Computed properties of Ti2Ta2C3 (C2/m)

Ti2Ta2C3 was modelled from Cr2Ta2C3 (C2/m) by replacing Cr by Ti.

r2SCAN: meta-GGA DFT (our DFT code), gave the structure
HSE06: hybrid DFT (our DFT code), relaxed for itself
PBEsol: plane-wave DFT (our DFT code), relaxed for itself
PET-OMat-S: machine-learned potential, relaxed for itself

Computing times, on virtual CPUs of a shared AMD EPYC server
Method | k-points | One run
r2SCAN (our DFT code) | 14×14×8 | 1.9 min on 1 CPU
PBEsol (our DFT code) | 14×14×8 | 73 s on 1 CPU
r2SCAN-L (VASP) | 14×14×8 | not given
r2SCAN (our DFT code, second run) | 14×14×8 | 88 s on 1 CPU
HSE06 (our DFT code) | 11×11×7 | 62 s on 8 CPUs
PET-OMat-S | n/a | under 1 s on 1 CPU
PBEsol+DMFT (w2dynamics) | 12×6×12 | not given
One run is the wall time to compute the 7-atom cell from scratch, at fixed geometry with those k-points, plus any analysis of its bands, orbitals and charges, which differs between methods. DMFT's k-points and times are for primitive cells, which can have fewer atoms, and one run covers its bands and all the iterations of its loop.

The formation energy's elemental references include diamond-cubic C. HSE06 tends to make a metal's bands too wide and its moments too large, so a GGA is often nearer to measurement. The density of states is a broadened average over interpolated bands, and can be 20% or more from the value at the Fermi level itself.

data_Ti2Ta2C3
_symmetry_space_group_name_H-M 'C2/m'
_symmetry_Int_Tables_number 12
_cell_length_a 10.368
_cell_length_b 3.117
_cell_length_c 5.326
_cell_angle_alpha 90
_cell_angle_beta 101.72
_cell_angle_gamma 90
loop_
_atom_site_label
_atom_site_fract_x
_atom_site_fract_y
_atom_site_fract_z
C1 0 0 0
C2 0.2496 0 0.7477
Ti1 0.1375 0 0.3662
Ta1 0.377 0 0.1184

Property | r2SCAN | HSE06 | PBEsol | PET-OMat-S
Formation energy (eV/atom) | −0.927 | −0.939 | −0.857 | −0.813
Volume per atom (Å³) | 12.04 | 11.90 | 11.82 | 12.18
Bulk modulus (GPa) | n/a | 244 | 236 | 216
Density of states at E_F (states/eV per atom) | 0.31 | 0.24 | 0.32 | n/a
Shear modulus (GPa) | n/a | 155 | 150 | 118
Debye temperature from elasticity (K) | n/a | 574 | 564 | 504
Highest phonon at Γ (cm⁻¹) | 707 | 722 | 717 | 683

It has no band gap in r2SCAN, and the states at the Fermi level are mainly Ti d and Ta d. It has none in HSE06 either. Dynamical mean-field theory (PBEsol+DMFT in w2dynamics; U = 3.7 eV and J = 0.57 eV on Ti d) describes the paramagnet at 600 K. Such results depend on U and J. The paramagnet is a Fermi liquid. It has a mass enhancement of 1.1 and no large unscreened d moment.

At 0 K, r2SCAN finds no imaginary vibration at the zone centre.